Relaxed structures from a DFT study of Ru on Al's site in Y3Al5O12 (Ia-3d)

They can include metastable forms and reference structures, such as a clean host or a free molecule. Learned potentials proposed many of the starting structures, and made any amorphous part.

A periodic cell (Al19O48RuY12, charge +1, net moment 2 μB), relaxed in DD-RSH-CAM:
80
Lattice="6.0052 6.0052 -6.0052 6.0052 6.0052 6.0052 6.0052 -6.0052 -6.0052" pbc="T T T"
O 11.645 0.603 -10.172
Al 10.49 -0.016 -8.971
O 13.223 2.413 -8.644
O 9.364 1.207 -8.412
Al 12.01 2.996 -7.507
O 8.414 3.37 -7.22
O 7.795 -0.366 -6.598
O 6.612 -4.162 -6.373
O 11.421 1.788 -6.373
O 12.604 4.207 -6.37
Al 9.002 -1.499 -6.009
Al 6.006 0 -6.007
Y 9.002 1.498 -6.016
Al 9.048 4.484 -6.023
Y 14.95 4.484 -6.025
O 6.599 1.782 -5.645
O 10.213 -0.362 -5.414
O 7.846 5.638 -5.405
O 13.794 6.367 -5.415
O 8.421 -2.635 -4.795
O 14.423 2.636 -4.8
O 9.608 3.358 -4.801
Y 6.025 -2.937 -4.487
Al 6.022 2.964 -4.486
Y 12.003 2.997 -4.508
O 6.37 -0.592 -4.208
O 12.373 0.593 -4.225
O 11.645 5.415 -4.219
O 8.643 1.207 -3.596
O 15.381 4.792 -3.599
O 9.375 7.217 -3.595
O 4.801 2.404 -3.358
O 7.22 3.598 -3.372
O 13.219 8.416 -3.371
Y 10.491 -0.018 -3.069
Al 3.004 -3.002 -3.004
Y 4.509 0.009 -2.998
Al 7.506 0.002 -2.997
Al 3.004 3.003 -3.004
Al 9.009 3.003 -3.004
Al 10.512 6.003 -3.011
Y 13.509 5.997 -3.011
Y 7.528 6.023 -2.938
O 4.799 -2.411 -2.638
O 10.799 2.407 -2.637
O 13.218 3.602 -2.65
O 8.643 -1.211 -2.414
O 2.637 1.214 -2.41
O 9.376 4.798 -2.413
O 6.373 0.591 -1.79
O 5.645 5.413 -1.784
O 11.648 6.598 -1.8
Y 6.016 3.01 -1.5
Al 11.997 3.042 -1.523
Y 11.994 8.942 -1.523
O 8.411 2.648 -1.208
O 3.596 3.37 -1.209
O 9.598 8.641 -1.214
O 4.224 -0.362 -0.594
O 10.172 0.367 -0.603
O 7.805 6.368 -0.594
O 11.419 4.224 -0.364
Ru 0.001 0.001 -0.002
Al 6.007 0 -0.002
Y 3.068 1.521 0.016
Al 8.97 1.522 0.014
Y 9.016 4.508 0.006
Al 6.007 6.006 -0.002
Al 9.016 7.505 0
O 5.414 1.799 0.361
O 6.597 4.218 0.364
O 11.407 10.168 0.364
O 10.223 6.372 0.59
O 9.604 2.637 1.211
Al 6.009 3.01 1.498
O 8.654 4.799 2.403
O 4.795 3.593 2.635
Al 3.004 3.003 3.001
Al 7.528 6.022 2.962
O 6.374 5.402 4.163

A periodic cell (Al19O48RuY12, net moment 1 μB), relaxed in DD-RSH-CAM:
80
Lattice="6.0052 6.0052 -6.0052 6.0052 6.0052 6.0052 6.0052 -6.0052 -6.0052" pbc="T T T"
O 11.647 0.679 -10.099
Al 10.501 0.005 -8.957
O 13.233 2.428 -8.637
O 9.352 1.21 -8.391
Al 12.014 3.002 -7.509
O 8.429 3.375 -7.21
O 7.796 -0.375 -6.592
O 6.671 -4.116 -6.374
O 11.424 1.789 -6.381
O 12.601 4.207 -6.365
Al 9.008 -1.504 -6.002
Al 6.008 0.001 -6.004
Y 8.999 1.498 -6.007
Al 9.054 4.492 -6.005
Y 14.986 4.495 -6.021
O 6.613 1.779 -5.642
O 10.214 -0.36 -5.414
O 13.789 6.368 -5.4
O 7.894 5.638 -5.348
O 8.431 -2.635 -4.787
O 14.43 2.641 -4.795
O 9.621 3.35 -4.796
Y 6.019 -2.989 -4.495
Al 6.006 2.961 -4.489
Y 12.009 2.992 -4.507
O 6.37 -0.585 -4.206
O 12.377 0.611 -4.233
O 11.638 5.419 -4.216
O 8.648 1.212 -3.589
O 15.389 4.803 -3.582
O 9.376 7.22 -3.582
O 7.213 3.587 -3.373
O 13.224 8.42 -3.365
O 4.8 2.392 -3.344
Al 3.005 -3.002 -3.001
Y 4.511 0.005 -2.993
Al 7.513 0.001 -3
Y 10.509 -0.016 -3.025
Al 3.006 3.003 -3.001
Al 9.011 3.003 -3.001
Y 7.513 6.022 -2.977
Al 10.509 6.006 -3.002
Y 13.51 6.002 -3.009
O 13.222 3.615 -2.658
O 4.798 -2.413 -2.637
O 10.809 2.42 -2.629
O 8.645 -1.214 -2.421
O 2.632 1.204 -2.421
O 9.374 4.795 -2.413
O 6.383 0.588 -1.787
O 5.644 5.396 -1.769
O 11.651 6.592 -1.796
Y 6.014 3.015 -1.496
Al 12.016 3.046 -1.513
Y 12.003 8.995 -1.508
O 8.401 2.657 -1.206
O 3.592 3.366 -1.208
O 9.59 8.642 -1.215
O 10.128 0.368 -0.654
O 4.233 -0.362 -0.602
O 7.807 6.367 -0.589
O 11.408 4.228 -0.36
Ru 0.003 0.001 0.002
Al 6.008 0.001 0.001
Y 3.036 1.511 0.018
Al 8.968 1.514 0.003
Y 9.022 4.509 0.005
Al 6.008 6.006 0.002
Al 9.014 7.51 -0.001
O 5.42 1.799 0.362
O 6.597 4.218 0.378
O 11.351 10.124 0.372
O 10.225 6.381 0.59
O 9.592 2.631 1.207
Al 6.008 3.005 1.506
O 8.669 4.797 2.389
O 4.789 3.578 2.634
Al 3.006 3.003 3.004
Al 7.521 6.002 2.955
O 6.375 5.328 4.097

A periodic cell (Al19O48RuY12, charge -1), relaxed in DD-RSH-CAM:
80
Lattice="6.0052 6.0052 -6.0052 6.0052 6.0052 6.0052 6.0052 -6.0052 -6.0052" pbc="T T T"
O 11.627 0.723 -10.058
Al 10.497 0.013 -8.949
O 13.233 2.435 -8.645
O 9.337 1.208 -8.379
Al 12.016 3.004 -7.52
O 8.444 3.379 -7.208
O 7.793 -0.388 -6.594
O 6.729 -4.051 -6.391
O 11.426 1.786 -6.396
O 12.596 4.206 -6.367
Al 9.01 -1.512 -6.003
Al 6.007 0.001 -6.007
Y 8.995 1.494 -6.004
Al 9.07 4.49 -5.994
Y 15.045 4.515 -6.013
O 6.633 1.768 -5.644
O 10.213 -0.36 -5.424
O 13.779 6.369 -5.381
O 7.96 5.62 -5.285
O 8.442 -2.638 -4.787
O 14.431 2.643 -4.794
O 9.64 3.332 -4.799
Y 6.009 -3.03 -4.514
Al 5.994 2.942 -4.493
Y 12.013 2.991 -4.513
O 6.37 -0.582 -4.211
O 12.374 0.627 -4.239
O 11.622 5.419 -4.222
O 8.651 1.213 -3.588
O 15.389 4.805 -3.569
O 9.374 7.227 -3.573
O 7.206 3.569 -3.379
O 13.224 8.425 -3.363
O 4.799 2.371 -3.333
Al 3.004 -3.003 -3.005
Y 4.519 -0.002 -2.992
Al 7.518 -0.004 -3.005
Y 10.519 -0.005 -2.972
Al 3.004 3.002 -3.005
Al 9.009 3.003 -3.004
Y 7.501 6.008 -3.034
Al 10.499 6.009 -3.003
Y 13.501 6.006 -3.018
O 13.221 3.633 -2.675
O 4.793 -2.419 -2.644
O 10.811 2.437 -2.629
O 8.644 -1.222 -2.439
O 2.629 1.199 -2.439
O 9.369 4.792 -2.419
O 6.397 0.585 -1.786
O 5.643 5.38 -1.769
O 11.65 6.589 -1.8
Y 6.006 3.015 -1.494
Al 12.025 3.064 -1.517
Y 12.007 9.039 -1.492
O 8.378 2.675 -1.208
O 3.588 3.362 -1.215
O 9.573 8.643 -1.223
O 10.059 0.385 -0.725
O 4.24 -0.364 -0.627
O 7.803 6.367 -0.584
O 11.387 4.238 -0.366
Ru 0.002 0.001 -0.001
Al 6.007 0 -0.002
Y 2.975 1.491 0.003
Al 8.948 1.514 -0.015
Y 9.024 4.516 -0.004
Al 6.006 6.006 -0.001
Al 9.009 7.517 -0.006
O 5.424 1.798 0.359
O 6.592 4.221 0.388
O 11.288 10.058 0.384
O 10.228 6.395 0.585
O 9.574 2.627 1.198
Al 6.002 3.002 1.51
O 8.681 4.798 2.37
O 4.785 3.568 2.635
Al 7.52 5.993 2.94
Al 3.004 3.003 3.001
O 6.391 5.282 4.05

A periodic cell (Al19O48RuY12, charge +3, net moment 2 μB), relaxed in HSE06:
80
Lattice="6.0052 6.0052 -6.0052 6.0052 6.0052 6.0052 6.0052 -6.0052 -6.0052" pbc="T T T"
O 11.654 0.581 -10.215
Al 10.513 -0.041 -8.963
O 13.228 2.4 -8.67
O 9.479 1.245 -8.322
Al 12.032 3.062 -7.581
O 8.379 3.368 -7.214
O 7.777 -0.366 -6.624
O 11.357 1.735 -6.534
O 6.603 -4.205 -6.373
O 12.597 4.157 -6.351
Al 9 -1.492 -6.023
Al 9.064 4.472 -6.031
Y 14.938 4.471 -6.02
Al 12.003 6.008 -5.999
Y 8.883 1.501 -5.944
O 6.588 1.789 -5.64
O 10.21 -0.338 -5.42
O 7.806 5.63 -5.424
O 13.795 6.346 -5.414
O 8.409 -2.628 -4.804
O 14.399 2.64 -4.788
O 9.65 3.351 -4.802
Y 6.026 -2.902 -4.498
Al 6.027 2.974 -4.475
Y 12.02 3.045 -4.439
O 12.352 0.637 -4.272
O 6.372 -0.6 -4.216
O 11.667 5.392 -4.207
O 8.626 1.211 -3.608
O 15.381 4.807 -3.614
O 9.38 7.211 -3.619
O 4.798 2.406 -3.366
O 7.236 3.627 -3.383
O 13.244 8.369 -3.358
Y 10.468 -0.015 -3.102
Al 3.006 -2.973 -2.993
Y 4.494 0.027 -3.01
Al 7.494 0 -2.99
Al 3.013 3.008 -2.997
Al 9.014 3.005 -2.992
Al 10.52 6.003 -3.01
Y 13.516 6.005 -3.001
Y 7.552 6.016 -2.92
O 4.794 -2.349 -2.657
O 10.797 2.373 -2.626
O 13.21 3.62 -2.633
O 8.641 -1.209 -2.389
O 2.619 1.233 -2.389
O 9.388 4.794 -2.392
O 6.361 0.591 -1.78
O 5.666 5.389 -1.783
O 11.648 6.613 -1.795
Y 6.031 2.977 -1.503
Al 11.98 3.043 -1.516
Y 11.985 8.915 -1.533
O 8.406 2.634 -1.207
O 3.621 3.377 -1.215
O 9.616 8.639 -1.208
O 4.224 -0.361 -0.593
O 10.217 0.373 -0.587
O 7.783 6.377 -0.597
O 11.398 4.217 -0.36
Y 3.101 1.534 0.013
Al 8.961 1.523 0.032
Y 9.02 4.499 0.016
Al 6.019 5.906 0.004
Al 11.991 6.001 -0.003
Al 9.013 7.504 0.01
O 5.409 1.784 0.371
O 6.624 4.188 0.372
O 11.417 10.216 0.361
O 10.216 6.366 0.609
O 9.625 2.619 1.236
Al 6.025 2.985 1.509
O 8.623 4.804 2.392
O 4.81 3.613 2.634
Al 7.521 6.058 2.932
Al 3.013 3.003 2.991
O 6.367 5.441 4.185
Ru 6.012 6.007 5.996
